Relaxed structures: Rh4Pt5Zn

Films of Rh4Pt5Zn with (101) faces were cut to different thicknesses. Each has the bulk's composition, and bare surfaces. Indices refer to the conventional cell of the ordered crystal (P4/mmm). On the tetragonal axes of the simpler crystal in which Zn and Rh aren't told apart, (101) is of the type {501}. The in-plane lattice was held at the bulk's, and all atoms relaxed.

The (101) surface of Rh4Pt5Zn (P4/mmm), 5.4 Å film, relaxed in PBEsol:
20
Lattice="19.2429 0 0 0 2.7315 0 0 0 17.8799" pbc="T T F"
Rh 6.525 0 6.48
Pt 12.386 1.366 6.755
Rh 2.116 0 7.101
Pt 4.334 1.366 7.111
Zn 10.337 0 7.463
Pt 19.141 1.366 7.578
Pt 8.204 1.366 7.992
Pt 14.815 1.366 8.019
Rh 16.985 0 8.431
Rh 5.814 0 8.893
Rh 12.657 0 8.987
Rh 1.486 0 9.449
Pt 3.656 1.366 9.861
Pt 10.267 1.366 9.887
Pt 18.573 1.366 10.302
Zn 8.133 0 10.417
Rh 16.355 0 10.779
Pt 14.137 1.366 10.769
Pt 6.085 1.366 11.125
Rh 11.945 0 11.4

The (101) surface of Rh4Pt5Zn (P4/mmm), 8.1 Å film, relaxed in PBEsol:
30
Lattice="19.2429 0 0 0 2.7315 0 0 0 20.5817" pbc="T T F"
Rh 1.757 0 6.661
Pt 11.42 1.366 6.71
Rh 5.675 0 7.136
Pt 15.208 1.366 7.185
Zn 9.382 0 7.426
Pt 18.965 1.366 7.587
Pt 3.581 1.366 7.986
Rh 13.171 0 8.204
Pt 7.505 1.366 8.531
Rh 16.95 0 8.663
Rh 1.502 0 9.216
Pt 11.077 1.366 9.326
Rh 5.3 0 9.643
Pt 14.863 1.366 9.849
Zn 9.042 0 10.291
Pt 18.664 1.366 10.291
Pt 3.222 1.366 10.733
Rh 12.785 0 10.939
Pt 7.008 1.366 11.256
Rh 16.582 0 11.366
Rh 1.135 0 11.918
Pt 10.58 1.366 12.051
Rh 4.913 0 12.378
Pt 14.503 1.366 12.596
Pt 18.362 1.366 12.995
Zn 8.703 0 13.155
Rh 12.41 0 13.446
Pt 2.876 1.366 13.397
Rh 16.327 0 13.92
Pt 6.664 1.366 13.872

The (101) surface of Rh4Pt5Zn (P4/mmm), 10.8 Å film, relaxed in PBEsol:
40
Lattice="19.2429 0 0 0 2.7315 0 0 0 23.2835" pbc="T T F"
Rh 1.808 0 6.685
Pt 11.354 1.366 6.685
Rh 5.648 0 7.172
Pt 15.22 1.366 7.165
Zn 9.312 0 7.382
Pt 19.01 1.366 7.599
Rh 13.155 0 8.112
Pt 3.589 1.366 8.061
Rh 16.979 0 8.621
Pt 7.467 1.366 8.555
Rh 1.515 0 9.255
Pt 11.093 1.366 9.294
Rh 5.306 0 9.721
Pt 14.861 1.366 9.787
Zn 9.038 0 10.236
Pt 18.624 1.366 10.297
Pt 3.209 1.366 10.821
Rh 12.789 0 10.921
Pt 7.063 1.366 11.348
Rh 16.574 0 11.399
Rh 1.125 0 11.885
Pt 10.636 1.366 11.936
Rh 4.909 0 12.362
Pt 14.49 1.366 12.463
Zn 8.66 0 13.047
Pt 18.318 1.366 12.987
Pt 2.838 1.366 13.496
Rh 12.393 0 13.562
Rh 16.183 0 14.029
Pt 6.605 1.366 13.99
Rh 0.72 0 14.662
Pt 10.232 1.366 14.729
Rh 4.544 0 15.172
Pt 14.11 1.366 15.222
Pt 17.932 1.366 15.684
Zn 8.387 0 15.902
Rh 12.05 0 16.112
Pt 2.479 1.366 16.118
Rh 15.891 0 16.599
Pt 6.345 1.366 16.599
